Relaxed structures: SnW2MoS8

One point defect at a time was put into SnW2MoS8: S vacancy (site 6 of 8); S-on-W antisite (site 1 of 2). The perfect cell has 36 atoms. Its lattice was held, and the atoms relaxed.

SnW2MoS8 (P3m1), relaxed in PBE+D3(BJ) (VASP):
{"group": "P3m1", "cell": {"a": 3.257, "c": 24.04}, "sites": [["Mo", "1b", "1/3", "2/3", 0.6256], ["S", "1b", "1/3", "2/3", 0.3065], ["S", "1b", "1/3", "2/3", 0.4452], ["S", "1b", "1/3", "2/3", 0.8104], ["S", "1b", "1/3", "2/3", 0.9384], ["S", "1c", "2/3", "1/3", 0.0601], ["S", "1c", "2/3", "1/3", 0.1882], ["S", "1c", "2/3", "1/3", 0.5619], ["S", "1c", "2/3", "1/3", 0.6892], ["Sn", "1c", "2/3", "1/3", 0.3758], ["W", "1b", "1/3", "2/3", 0.1242], ["W", "1c", "2/3", "1/3", 0.8744]]}

A neutral S vacancy (site 6 of 8) in SnW2MoS8 (P3m1), 36-atom cell, relaxed in PBE+D3(BJ) (VASP):
{"group": "P31m", "cell": {"a": 5.641, "c": 24.04}, "sites": [["Mo", "3c", 0, 0.3406, 0.6259], ["S", "1a", 0, 0, 0.0599], ["S", "1a", 0, 0, 0.188], ["S", "1a", 0, 0, 0.5666], ["S", "2b", "1/3", "2/3", 0.0599], ["S", "2b", "1/3", "2/3", 0.1879], ["S", "2b", "1/3", "2/3", 0.5613], ["S", "2b", "1/3", "2/3", 0.6895], ["S", "3c", 0, 0.3315, 0.4455], ["S", "3c", 0, 0.3332, 0.8098], ["S", "3c", 0, 0.3333, 0.9379], ["S", "3c", 0, 0.3347, 0.3067], ["Sn", "1a", 0, 0, 0.3754], ["Sn", "2b", "1/3", "2/3", 0.3764], ["W", "1a", 0, 0, 0.8738], ["W", "2b", "1/3", "2/3", 0.8739], ["W", "3c", 0, 0.3333, 0.1239]]}

A neutral S-on-W antisite (site 1 of 2) in SnW2MoS8 (P3m1), 36-atom cell, relaxed in PBE+D3(BJ) (VASP):
36
Lattice="0 5.6407 0 -4.885 2.8204 0 0 0 24.0401" pbc="T T T"
S -0.079 1.923 1.464
S -1.596 4.812 1.473
S -3.339 7.433 1.473
W -1.623 0.993 3.014
S -2.612 3.385 3.002
W -0.046 3.725 3.014
S -1.603 4.807 4.548
S -3.339 7.442 4.548
S -0.075 1.921 4.559
S -3.258 3.759 7.319
S -0.017 3.787 7.319
S -1.662 6.578 7.319
Sn -0.02 1.889 8.959
Sn -1.651 4.711 9.008
Sn -3.279 7.531 9.008
S -1.638 0.963 10.663
S -3.297 3.781 10.663
S -0.027 3.753 10.663
S -0.032 1.896 13.518
S -1.66 4.716 13.515
S -3.288 7.536 13.515
Mo -3.288 3.776 15.048
Mo -0.032 3.776 15.048
Mo -1.66 6.596 15.048
S -0.032 1.896 16.579
S -1.66 4.716 16.578
S -3.288 7.537 16.578
S -3.283 3.773 19.526
S -0.026 3.773 19.526
S -1.655 6.593 19.526
W -0.026 1.893 21.067
W -1.654 4.713 21.067
W -3.283 7.533 21.067
S -3.283 3.773 22.606
S -0.026 3.771 22.607
S -1.653 6.594 22.607
